Computed properties of ZrAlGe (Cmcm)

ZrAlGe was modelled from HfAlGe (Cmcm) by replacing Hf by Zr.

How was it computed?
Structure relaxed by r2SCAN in the program VASP. Relaxed separately: PBEsol (VASP) and the machine-learned potential PET-OMat-S.

Computing times, on virtual CPUs of a shared Intel Xeon server
Method | k-points | One run
r2SCAN (VASP) | 10×10×10 | 4.1 min on 6 CPUs
PBEsol (VASP) | 10×10×10 | 2.6 min on 2 CPUs
MS2 (VASP) | 10×10×10 | 14 min on 1 CPU
rMS-RPBEl (VASP) | 10×10×10 | 3.5 min on 8 CPUs
PET-OMat-S | n/a | under 1 s on 1 CPU
One run is the wall time to compute the 6-atom cell from scratch, at fixed geometry with those k-points, plus any analysis of its bands, orbitals and charges, which differs between methods.

The density of states is a broadened average over interpolated bands, and can be 20% or more from the value at the Fermi level itself.

What does the calculation predict?
Property | Method and value
Formation energy (eV/atom) | r2SCAN gives −0.568, PBEsol gives −0.603, PET-OMat-S gives −0.557
Volume per atom (Å³) | r2SCAN gives 18.24, PBEsol gives 17.87, PET-OMat-S gives 18.53
Bulk modulus (GPa) | PET-OMat-S gives 103
Density of states at E_F (states/eV per atom) | r2SCAN gives 0.44, PBEsol gives 0.46

It has no band gap in r2SCAN, and the states at the Fermi level are mainly Zr d.

What is known of its stability?
At 0 K, PET-OMat-S finds no imaginary vibration in a supercell of 24 atoms.

Where are the atoms?
The crystal is orthorhombic (Cmcm). Its primitive cell in fractional coordinates:
a, b, c = 3.881, 3.857, 7.565 Å; α, β, γ = 90°, 75.14°, 90°
Al 0.7514 0.75 0.4971
Al 0.2486 0.25 0.5029
Ge 0.4281 0.75 0.1437
Ge 0.5719 0.25 0.8563
Zr 0.0931 0.75 0.8137
Zr 0.9069 0.25 0.1863